Monoclinic Gd2CoSi2 from first principles

The starting structure is Materials Project mp-1080595.

VASP relaxed the atoms and the lattice in PBE+U, with PBE PAW potentials (Si, Co, Gd), a 520 eV cutoff, Gaussian smearing of 0.1 eV, U = 6 eV on Gd f and 7×7×3 k-points along the computed cell's own vectors. The spins are collinear and spin–orbit coupling is left out, so no moment has an orbital part. An atom's moment is the part within a sphere round it, so the atoms' moments needn't add up to the cell's. In a test, a search of spin orders like the one below ended with antiparallel spins for three in four known antiferromagnets, and with parallel ones for seven in eight ferromagnets.

Computing times, on virtual CPUs of a shared Intel Xeon server
Method | k-points | Work | Runs | Total CPU time
PBE+U (VASP) | 7×7×3 | 1 cell of 10 atoms, relaxed | 5 | 26 h
A total includes any relaxation, mostly from another method's geometry, and further runs for band edges, spin states, other properties or references, whose cells and meshes can differ.

The PBE+U formation energy is against the pure elements, each relaxed by the same method, and has no fitted corrections. In a test on known compounds, such values lay typically 0.05 eV per atom from measured enthalpies, and over 0.18 in one case of ten. It doesn't show whether the crystal is stable against other compounds.

The crystal is monoclinic (C2/m). Its 10-atom cell in JSON:
{"lattice_angstrom": [[5.3479, -2.0742, 0.0051], [5.3479, 2.0742, 0.0051], [-4.9758, 0.0, 8.7754]], "species": ["Si", "Si", "Si", "Si", "Co", "Co", "Gd", "Gd", "Gd", "Gd"], "fractional": [[0.6567, 0.6567, 0.5666], [0.3433, 0.3433, 0.4334], [0.4982, 0.4982, 0.8707], [0.5018, 0.5018, 0.1293], [0.7269, 0.7269, 0.3822], [0.2731, 0.2731, 0.6178], [0.0026, 0.0026, 0.673], [0.9974, 0.9974, 0.327], [0.813, 0.813, 0.8985], [0.187, 0.187, 0.1015]]}

Spin moments in μB, in the same order of atoms:
PBE+U: −0.01 −0.01 −0.05 −0.05 −0.16 −0.16 6.94 6.94 7.05 7.05

Property | Method and value
Net spin moment of the 10-atom cell | PBE+U gives 29.60 μB
Formation energy | PBE+U gives −0.715 eV/atom
Volume | PBE+U gives 19.48 Å³ per atom

In PBE+U the state given has antiparallel spins that don't cancel, and no gap or one of under 0.1 eV. Its spins started with sizes of 2.5 μB on Co and 7 μB on Gd. The crystal was first relaxed from a start with the spin of Gd opposed to those of the 3d metals, and two other patterns of signs were then tried at that geometry. The first state is the one given. The nearest other had antiparallel spins that cancel, and lay 63 meV per atom of Gd above it. An order that wasn't tried may lie lower. The relaxation kept the symmetry of the atoms and their starting spins. Any distortions of under 0.02 Å were then averaged out.